Relaxed structures: W2VReS8

One point defect at a time was put into W2VReS8: V-on-W antisite (site 1 of 2); W vacancy (site 2 of 2); S interstitial. The perfect cell has 24 atoms. Its lattice was held, and the atoms relaxed.

W2VReS8 (Pmm2), relaxed in r2SCAN+D3(BJ):
{"group": "Pmm2", "cell": {"a": 3.14, "b": 12.329, "c": 5.448}, "sites": [["Re", "1d", 0.5, 0.5, 0.8348], ["S", "2g", 0, 0.1273, 0.3336], ["S", "2g", 0, 0.3777, 0.6618], ["S", "2h", 0.5, 0.1273, 0.8335], ["S", "2h", 0.5, 0.3781, 0.1702], ["V", "1b", 0, 0.5, 0.3335], ["W", "1a", 0, 0, 0.6668], ["W", "1c", 0.5, 0, 0.1667]]}

W2VReS8 (Pmm2), relaxed in rVV10:
{"group": "Pmm2", "cell": {"a": 3.187, "b": 12.407, "c": 5.529}, "sites": [["Re", "1b", 0, 0.5, 0.835], ["S", "2g", 0, 0.1285, 0.8336], ["S", "2g", 0, 0.377, 0.1703], ["S", "2h", 0.5, 0.1284, 0.3336], ["S", "2h", 0.5, 0.3765, 0.6617], ["V", "1d", 0.5, 0.5, 0.3331], ["W", "1a", 0, 0, 0.1667], ["W", "1c", 0.5, 0, 0.6669]]}

A neutral V-on-W antisite (site 1 of 2) in W2VReS8 (Pmm2), 24-atom cell, relaxed in r2SCAN+D3(BJ):
{"group": "Amm2", "cell": {"a": 12.329, "b": 6.279, "c": 10.895}, "sites": [["Re", "4e", 0.5, 0.25, 0.3325], ["S", "4c", 0.1238, 0, 0.5803], ["S", "4c", 0.1265, 0, 0.0834], ["S", "4c", 0.3775, 0, 0.9188], ["S", "4c", 0.3776, 0, 0.4189], ["S", "8f", 0.1239, 0.2453, 0.335], ["S", "8f", 0.3781, 0.2499, 0.6647], ["V", "2a", 0, 0, 0.4168], ["V", "2b", 0.5, 0, 0.0831], ["V", "2b", 0.5, 0, 0.5831], ["W", "2a", 0, 0, 0.9165], ["W", "4d", 0, 0.2497, 0.6669]]}

A neutral V-on-W antisite (site 1 of 2) in W2VReS8 (Pmm2), 24-atom cell, relaxed in rVV10:
{"group": "Amm2", "cell": {"a": 12.407, "b": 6.375, "c": 11.058}, "sites": [["Re", "4e", 0.5, 0.25, 0.3323], ["S", "4c", 0.1249, 0, 0.5804], ["S", "4c", 0.1275, 0, 0.0835], ["S", "4c", 0.3764, 0, 0.9188], ["S", "4c", 0.3764, 0, 0.4189], ["S", "8f", 0.125, 0.2453, 0.335], ["S", "8f", 0.377, 0.2499, 0.6646], ["V", "2a", 0, 0, 0.4168], ["V", "2b", 0.5, 0, 0.0833], ["V", "2b", 0.5, 0, 0.5833], ["W", "2a", 0, 0, 0.9165], ["W", "4d", 0, 0.2495, 0.667]]}

A neutral W vacancy (site 2 of 2) in W2VReS8 (Pmm2), 24-atom cell, relaxed in r2SCAN+D3(BJ):
{"group": "Amm2", "cell": {"a": 12.329, "b": 6.279, "c": 10.895}, "sites": [["Re", "2b", 0.5, 0, 0.0828], ["Re", "2b", 0.5, 0, 0.5829], ["S", "4c", 0.1225, 0, 0.083], ["S", "4c", 0.1271, 0, 0.5842], ["S", "4c", 0.378, 0, 0.9152], ["S", "4c", 0.3782, 0, 0.4151], ["S", "8f", 0.1269, 0.2485, 0.8325], ["S", "8f", 0.3776, 0.25, 0.1692], ["V", "4e", 0.5, 0.2499, 0.8334], ["W", "2a", 0, 0, 0.9083], ["W", "4d", 0, 0.2378, 0.6705]]}

A neutral W vacancy (site 2 of 2) in W2VReS8 (Pmm2), 24-atom cell, relaxed in rVV10:
{"group": "Amm2", "cell": {"a": 12.407, "b": 6.375, "c": 11.058}, "sites": [["Re", "2b", 0.5, 0, 0.0827], ["Re", "2b", 0.5, 0, 0.5827], ["S", "4c", 0.1237, 0, 0.083], ["S", "4c", 0.128, 0, 0.5841], ["S", "4c", 0.3769, 0, 0.915], ["S", "4c", 0.3771, 0, 0.415], ["S", "8f", 0.1278, 0.2487, 0.8326], ["S", "8f", 0.3764, 0.25, 0.1693], ["V", "4e", 0.5, 0.2499, 0.8336], ["W", "2a", 0, 0, 0.9085], ["W", "4d", 0, 0.2382, 0.6703]]}

A neutral S interstitial in W2VReS8 (Pmm2), 24-atom cell, relaxed in r2SCAN+D3(BJ) (doubtful: the cells may differ in a second way, such as a distortion that only some of them made, so their differences needn't come from the stated change):
25
Lattice="-6.2791 0 0 3.1395 0 5.4477 0 12.3294 0" pbc="T T T"
S -3.94 1.835 0.471
S -0.754 1.835 0.471
S -3.863 11.074 0.515
S -0.83 11.074 0.514
W -2.347 0.344 1.393
W 0.793 0.262 1.396
Re -2.347 5.921 1.377
Re 0.792 5.856 1.428
S -3.895 4.384 2.308
S -0.799 4.383 2.308
S -3.932 7.415 2.319
S -0.763 7.415 2.319
S -2.347 11.075 3.149
S -2.347 1.835 3.235
S 0.793 1.808 3.207
S 0.793 11.003 3.209
W -0.774 0.263 4.116
W 2.359 0.263 4.116
V -0.727 5.854 4.075
V 2.311 5.854 4.075
S -2.347 4.414 4.994
S 0.792 4.394 5.015
S -2.347 7.174 4.965
S 0.792 7.406 4.977
S -2.345 9.051 5.044

A neutral S interstitial in W2VReS8 (Pmm2), 24-atom cell, relaxed in rVV10 (doubtful: the cells may differ in a second way, such as a distortion that only some of them made, so their differences needn't come from the stated change):
25
Lattice="-6.3746 0 0 3.1873 0 5.5291 0 12.4067 0" pbc="T T T"
S -4.001 1.854 0.479
S -0.764 1.854 0.479
S -3.917 11.129 0.526
S -0.848 11.128 0.526
W -2.383 0.347 1.415
W 0.805 0.258 1.418
Re -2.383 5.968 1.393
Re 0.804 5.892 1.451
S -3.952 4.403 2.341
S -0.813 4.403 2.341
S -3.994 7.483 2.351
S -0.772 7.483 2.351
S -2.383 11.127 3.194
S 0.805 1.825 3.256
S -2.383 1.853 3.286
S 0.805 11.051 3.258
V -0.733 5.893 4.133
V 2.342 5.893 4.133
W -0.785 0.259 4.178
W 2.394 0.259 4.178
S -2.383 7.219 5.034
S 0.804 7.473 5.046
S -2.383 4.433 5.066
S 0.804 4.416 5.087
S -2.382 9.118 5.136
